Relaxed structures: Pb4S2SeTe

One point defect at a time was put into Pb4S2SeTe: Pb-on-S antisite (site 1 of 2); Te-on-Se antisite; Pb vacancy (next to 3 S, 2 Se and 1 Te). The perfect cell has 32 atoms. Its lattice was held, and the atoms relaxed.

A neutral Pb-on-S antisite (site 1 of 2) in Pb4S2SeTe (P2/m), 32-atom cell, spin-polarized, relaxed in PBE:
{"group": "C2/m", "cell": {"a": 15.186, "b": 8.764, "c": 14.57, "beta": 99.92}, "sites": [["Pb", "2c", 0, 0, 0.5], ["Pb", "4i", 0.0593, 0, 0.8843], ["Pb", "4i", 0.0625, 0.5, 0.8867], ["Pb", "4i", 0.186, 0.5, 0.615], ["Pb", "4i", 0.1974, 0, 0.6154], ["Pb", "8j", 0.0728, 0.2608, 0.376], ["Pb", "8j", 0.1843, 0.2459, 0.1155], ["S", "2d", 0, 0.5, 0.5], ["S", "4f", 0.25, 0.25, 0.5], ["S", "4g", 0, 0.2485, 0], ["S", "4i", 0.2472, 0, 0.9982], ["Se", "4i", 0.1209, 0.5, 0.2386], ["Se", "4i", 0.1268, 0, 0.2491], ["Te", "8j", 0.1247, 0.2488, 0.7493]]}

A neutral Te-on-Se antisite in Pb4S2SeTe (P2/m), 32-atom cell, relaxed in PBE:
{"group": "C2/m", "cell": {"a": 15.186, "b": 8.764, "c": 14.57, "beta": 99.92}, "sites": [["Pb", "4i", 0.0624, 0, 0.3628], ["Pb", "4i", 0.0665, 0.5, 0.3676], ["Pb", "4i", 0.185, 0.5, 0.1343], ["Pb", "4i", 0.1911, 0, 0.1397], ["Pb", "8j", 0.0595, 0.2564, 0.8636], ["Pb", "8j", 0.1923, 0.2482, 0.6308], ["S", "4i", 0.1242, 0.5, 0.7442], ["S", "4i", 0.1251, 0, 0.7494], ["S", "8j", 0.125, 0.2508, 0.2503], ["Se", "2b", 0, 0.5, 0], ["Se", "4i", 0.2496, 0, 0.4989], ["Te", "2a", 0, 0, 0], ["Te", "4e", 0.25, 0.25, 0], ["Te", "4h", 0, 0.2487, 0.5]]}

A neutral Pb vacancy (next to 3 S, 2 Se and 1 Te) in Pb4S2SeTe (P2/m), 32-atom cell, relaxed in PBE:
31
Lattice="0 8.7641 0 7.593 4.382 -0.0057 -2.5202 0 -14.3504" pbc="T T T"
Te 1.133 2.191 -14.26
Pb 2.548 4.402 -12.364
Pb 2.548 8.744 -12.364
Pb -1.184 6.573 -12.346
S 3.869 10.955 -10.833
S 0.2 4.587 -10.741
S 3.699 6.573 -10.709
S 0.2 8.559 -10.741
Pb 1.361 2.191 -9.072
Pb 4.958 4.419 -9.11
Pb 1.349 6.573 -9.092
Pb 4.958 8.727 -9.11
Se 2.619 4.288 -7.254
Se 2.619 8.859 -7.254
Te -1.2 2.191 -7.233
Te 6.324 10.955 -7.205
Pb 3.771 10.955 -5.266
Pb -0.048 4.403 -5.175
Pb 3.759 6.573 -5.237
Pb -0.048 8.743 -5.175
S 5.076 4.45 -3.734
S 5.076 8.697 -3.734
S 1.279 2.191 -3.63
S 1.294 6.573 -3.623
Pb 2.367 4.374 -1.858
Pb 2.367 8.772 -1.858
Pb 6.441 6.573 -1.823
Pb 6.27 10.955 -1.713
Se -0.017 4.452 -0.156
Se -0.017 8.694 -0.156
Te 3.826 6.573 -0.064
